Relaxed structures: ScCu2Al3

One point defect at a time was put into ScCu2Al3: Cu vacancy; Sc-on-Cu antisite. The perfect cell has 36 atoms. Its lattice was held, and the atoms relaxed.

A neutral Cu vacancy in ScCu2Al3 (P6/mmm), 36-atom cell, relaxed in r2SCAN:
{"group": "R32", "cell": {"a": 9.009, "c": 23.928}, "sites": [["Al", "18f", 0.0002, 0.1665, 0.7495], ["Al", "18f", 0.0002, 0.1672, 0.9173], ["Al", "18f", 0.0008, 0.166, 0.4208], ["Cu", "3a", 0, 0, 0], ["Cu", "6c", 0, 0, 0.1666], ["Cu", "6c", 0, 0, 0.335], ["Cu", "9d", 0, 0.3386, 0], ["Cu", "9e", 0, 0.3411, 0.5], ["Sc", "9d", 0, 0.666, 0], ["Sc", "9e", 0, 0.6681, 0.5]]}

A neutral Cu vacancy in ScCu2Al3 (P6/mmm), 36-atom cell, relaxed in PBEsol:
{"group": "R32", "cell": {"a": 8.988, "c": 23.844}, "sites": [["Al", "18f", 0.0001, 0.1663, 0.2507], ["Al", "18f", 0.0002, 0.1673, 0.9176], ["Al", "18f", 0.001, 0.1659, 0.4217], ["Cu", "3a", 0, 0, 0], ["Cu", "6c", 0, 0, 0.1665], ["Cu", "6c", 0, 0, 0.3354], ["Cu", "9d", 0, 0.3399, 0], ["Cu", "9e", 0, 0.3438, 0.5], ["Sc", "9d", 0, 0.6661, 0], ["Sc", "9e", 0, 0.668, 0.5]]}

A neutral Sc-on-Cu antisite in ScCu2Al3 (P6/mmm), 36-atom cell, relaxed in r2SCAN:
{"group": "R32", "cell": {"a": 9.009, "c": 23.928}, "sites": [["Al", "18f", 0.0007, 0.1699, 0.5894], ["Al", "18f", 0.0021, 0.1668, 0.9158], ["Al", "18f", 0.0031, 0.1685, 0.7513], ["Cu", "3a", 0, 0, 0], ["Cu", "6c", 0, 0, 0.1664], ["Cu", "6c", 0, 0, 0.3296], ["Cu", "9d", 0, 0.3253, 0], ["Cu", "9e", 0, 0.3192, 0.5], ["Sc", "3b", 0, 0, 0.5], ["Sc", "9d", 0, 0.6674, 0], ["Sc", "9e", 0, 0.6558, 0.5]]}

A neutral Sc-on-Cu antisite in ScCu2Al3 (P6/mmm), 36-atom cell, relaxed in PBEsol:
{"group": "R32", "cell": {"a": 8.988, "c": 23.844}, "sites": [["Al", "18f", 0.0009, 0.1698, 0.5894], ["Al", "18f", 0.0021, 0.1668, 0.9157], ["Al", "18f", 0.0032, 0.1687, 0.7513], ["Cu", "3a", 0, 0, 0], ["Cu", "6c", 0, 0, 0.1665], ["Cu", "6c", 0, 0, 0.3295], ["Cu", "9d", 0, 0.3247, 0], ["Cu", "9e", 0, 0.3189, 0.5], ["Sc", "3b", 0, 0, 0.5], ["Sc", "9d", 0, 0.6673, 0], ["Sc", "9e", 0, 0.6561, 0.5]]}
